Crystal record: W3MoCrN5 (P3m1)

The starting structure is that of WN (P-6m2), with 1/5 of the W replaced by Mo and 1/5 of the W replaced by Cr in one ordered arrangement.

The geometry is from PBEsol (VASP, 520 eV cutoff) under symmetry constraints. Single-point runs followed with LAK (VASP). Values from the machine-learned potential SevenNet-l3i5 follow a separate relaxation.

Computing times, on virtual CPUs of a shared server
Method | k-points | One run
PBEsol (VASP) | 13×13×2 | 4.3 min on 2 CPUs
LAK (VASP) | 13×13×2 | 8.5 min on 4 CPUs
SevenNet-l3i5 | n/a | under 1 s on 1 CPU
One run is the wall time to compute the 10-atom cell from scratch, at fixed geometry with those k-points, plus any analysis of its bands, orbitals and charges, which differs between methods.

The density of states is a broadened average over interpolated bands, and can be 20% or more from the value at the Fermi level itself. The spins were started parallel, and another order may lie lower. The k-mesh alone can make changes of about 3% in the density of states, so its trend here is hardly resolved.

Trigonal, P3m1 (No. 156), with a = 2.823 Å, c = 14.018 Å
N 1a (0, 0, 0.9929), 1a (0, 0, 0.1922), 1a (0, 0, 0.4015), 1a (0, 0, 0.6050), 1a (0, 0, 0.8087)
Cr 1b (1/3, 2/3, 0.8982)
Mo 1b (1/3, 2/3, 0.7091)
W 1b (1/3, 2/3, 0.0908), 1b (1/3, 2/3, 0.2975), 1b (1/3, 2/3, 0.5042)

Property | PBEsol | SevenNet-l3i5 | LAK
Formation energy (eV/atom) | −0.425 | −0.279 | n/a
Spin moment per atom (μB) | 0.07 | n/a | 0.20
Volume per atom (Å³) | 9.67 | 10.10 | n/a
Bulk modulus (GPa) | n/a | 352 | n/a
Density of states at E_F (states/eV per atom) | 0.63 | n/a | 0.47

It has no band gap in PBEsol, and the states at the Fermi level are mainly Cr d and W d. With 17×17×3 k-points in place of 13×13×2, PBEsol converged to another spin state.

At 0 K, SevenNet-l3i5 finds it unstable, with imaginary vibration in a supercell of 40 atoms (down to 27i cm⁻¹).